Hexagonal MgAuBi from first principles

MgAuBi was modelled from CaAgBi (P63/mmc) by replacing Ag by Au, then replacing Ca by Mg.

How was it computed?
r2SCAN: meta-GGA DFT (our DFT code), gave the structure
PBEsol: plane-wave DFT (GPAW), relaxed for itself
PET-OMAD-S: machine-learned potential, relaxed for itself
SCAN: meta-GGA DFT (VASP), relaxed for itself

Computing times, on virtual CPUs of a shared AMD EPYC server
Method | k-points | One run
r2SCAN (our DFT code) | 10×10×5 | 34 s on 1 CPU
r2SCAN (GPAW) | 10×10×5 | not given
PBEsol (GPAW) | 10×10×5 | not given
TASK (VASP) | 10×10×5 | not given
SCAN (VASP) | 10×10×5 | not given
HSE06 (our DFT code) | 10×10×5 | 41 s on 8 CPUs
PET-OMAD-S | n/a | under 1 s on 1 CPU
One run is the wall time to compute the 6-atom cell from scratch, at fixed geometry with those k-points, plus any analysis of its bands, orbitals and charges, which differs between methods.

The cell's proportions changed by 39% as it relaxed. A machine-learned potential finds that this structure, once disturbed, distorts and gains at least 111 meV per atom. The density of states is a broadened average over interpolated bands, and can be 20% or more from the value at the Fermi level itself.

Where are the atoms?
The crystal is hexagonal (P63/mmc). Its primitive cell in fractional coordinates:
a, b, c = 5.069, 5.069, 6.174 Å; α, β, γ = 90°, 90°, 120°
Mg 0 0 0
Mg 0 0 0.5
Au 0.3333 0.6667 0.25
Au 0.6667 0.3333 0.75
Bi 0.3333 0.6667 0.75
Bi 0.6667 0.3333 0.25

What is known of its stability?
At 0 K, local-orbital PBEsol in the program SIESTA finds it unstable against strain.

What does the calculation predict?
Property | Method and value
Formation energy (eV/atom) | r2SCAN gives −0.063, PBEsol gives −0.141, PET-OMAD-S gives −0.148, SCAN gives −0.123
Volume per atom (Å³) | r2SCAN gives 22.90, PBEsol gives 22.45, PET-OMAD-S gives 22.28, SCAN gives 22.26
Density of states at E_F (states/eV per atom) | r2SCAN gives 0.43, PBEsol gives 0.44, SCAN gives 0.42
Highest phonon at Γ (cm⁻¹) | PET-OMAD-S gives 258

It has no band gap in r2SCAN. It has none in HSE06 either.